Relaxed structures: NiSi

Films of NiSi with (100) faces were cut to different thicknesses. Each has the bulk's composition, and bare surfaces. The in-plane lattice was held at the bulk's, and all atoms relaxed.

The (100) surface of NiSi (Pnma), 7.6 Å film, relaxed in PBEsol:
12
Lattice="3.3753 0 0 0 5.5058 0 0 0 19.8986" pbc="T T F"
Si 2.531 4.969 6.643
Ni 2.531 1.686 7.353
Ni 0.844 3.722 7.497
Si 0.844 0.539 8.243
Si 2.531 3.198 9.049
Ni 2.531 0.997 9.935
Ni 0.844 4.509 9.964
Si 0.844 2.308 10.85
Si 2.531 4.967 11.655
Ni 2.531 1.784 12.401
Ni 0.844 3.82 12.546
Si 0.844 0.537 13.256

The (100) surface of NiSi (Pnma), 12.7 Å film, relaxed in PBEsol:
20
Lattice="3.3753 0 0 0 5.5058 0 0 0 24.9802" pbc="T T F"
Si 2.531 4.963 6.628
Ni 2.531 1.675 7.386
Ni 0.844 3.715 7.491
Si 0.844 0.512 8.241
Si 2.531 3.223 9.034
Ni 2.531 1.022 9.912
Ni 0.844 4.499 9.992
Si 0.844 2.284 10.838
Si 2.531 5.022 11.595
Ni 2.531 1.734 12.425
Ni 0.844 3.772 12.555
Si 0.844 0.484 13.385
Si 2.531 3.222 14.142
Ni 2.531 1.007 14.988
Ni 0.844 4.484 15.068
Si 0.844 2.283 15.946
Si 2.531 4.994 16.739
Ni 2.531 1.79 17.489
Ni 0.844 3.831 17.594
Si 0.844 0.543 18.353
